Relaxed structures: Si2SSe3

The S and Se atoms of Si2SSe3 were arranged in different patterns on the sites that they share. All patterns used one cell of 12 atoms with 8 of these sites, and the atoms and the lattice relaxed.

Si2SSe3 (Cm), relaxed in HSE06+D3 (VASP):
{"group": "Cm", "cell": {"a": 11.917, "b": 5.768, "c": 5.797, "beta": 118.72}, "sites": [["S", "2a", 0.1061, 0, 0.3016], ["Se", "2a", 0.1209, 0.5, 0.9129], ["Se", "2a", 0.3825, 0.5, 0.6648], ["Se", "2a", 0.3847, 0, 0.1031], ["Si", "4b", 0.0001, 0.2468, 0.0003]]}

Si2SSe3 (Cm), relaxed in rVV10 (VASP):
{"group": "Cm", "cell": {"a": 11.259, "b": 5.851, "c": 5.789, "beta": 120.74}, "sites": [["S", "2a", 0.3852, 0.5, 0.6803], ["Se", "2a", 0.1244, 0.5, 0.8947], ["Se", "2a", 0.1264, 0, 0.3554], ["Se", "2a", 0.3703, 0, 0.0897], ["Si", "4b", 0.4997, 0.2535, 0.9984]]}

Si2SSe3 (C2/m), C2/m order with 50% unlike pairs, relaxed in rVV10 (VASP):
{"group": "C2/m", "cell": {"a": 11.281, "b": 5.85, "c": 11.264, "beta": 117.99}, "sites": [["S", "4i", 0.0949, 0, 0.7062], ["Se", "4i", 0.0681, 0.5, 0.1997], ["Se", "4i", 0.2008, 0, 0.0741], ["Se", "4i", 0.2013, 0.5, 0.5748], ["Si", "8j", 0.246, 0.2534, 0.2491]]}

Si2SSe3 (C2/m), C2/m order with 50% unlike pairs, relaxed in r2SCAN+D3(BJ) (our DFT code):
{"group": "C2/m", "cell": {"a": 11.389, "b": 5.751, "c": 11.364, "beta": 118.52}, "sites": [["S", "4i", 0.0983, 0.5, 0.2076], ["Se", "4i", 0.0724, 0, 0.701], ["Se", "4i", 0.2019, 0.5, 0.5783], ["Se", "4i", 0.2037, 0, 0.0797], ["Si", "8j", 0.2454, 0.2468, 0.7487]]}

Si2SSe3 (C2/m), C2/m order with 0% unlike pairs, relaxed in HSE06+D3 (VASP):
{"group": "C2/m", "cell": {"a": 11.899, "b": 5.768, "c": 11.597, "beta": 119.06}, "sites": [["S", "4i", 0.1113, 0, 0.1517], ["Se", "4i", 0.1138, 0, 0.6681], ["Se", "4i", 0.114, 0.5, 0.9481], ["Se", "4i", 0.1228, 0.5, 0.4578], ["Si", "4g", 0, 0.2434, 0], ["Si", "4h", 0, 0.2501, 0.5]]}

Si2SSe3 (C2/m), C2/m order with 0% unlike pairs, relaxed in rVV10 (VASP):
{"group": "C2/m", "cell": {"a": 11.262, "b": 5.85, "c": 11.247, "beta": 118.32}, "sites": [["S", "4i", 0.0395, 0.5, 0.6601], ["Se", "4i", 0.0573, 0, 0.1791], ["Se", "4i", 0.1752, 0.5, 0.0417], ["Se", "4i", 0.1761, 0, 0.5552], ["Si", "4g", 0, 0.25, 0], ["Si", "4h", 0, 0.257, 0.5]]}

Si2SSe3 (C2/m), C2/m order with 0% unlike pairs, relaxed in r2SCAN+D3(BJ) (our DFT code):
{"group": "C2/m", "cell": {"a": 11.35, "b": 5.752, "c": 11.338, "beta": 118.53}, "sites": [["S", "4i", 0.0383, 0.5, 0.157], ["Se", "4i", 0.0548, 0, 0.6741], ["Se", "4i", 0.1704, 0.5, 0.5402], ["Se", "4i", 0.1715, 0, 0.0533], ["Si", "4g", 0, 0.2565, 0], ["Si", "4h", 0, 0.25, 0.5]]}
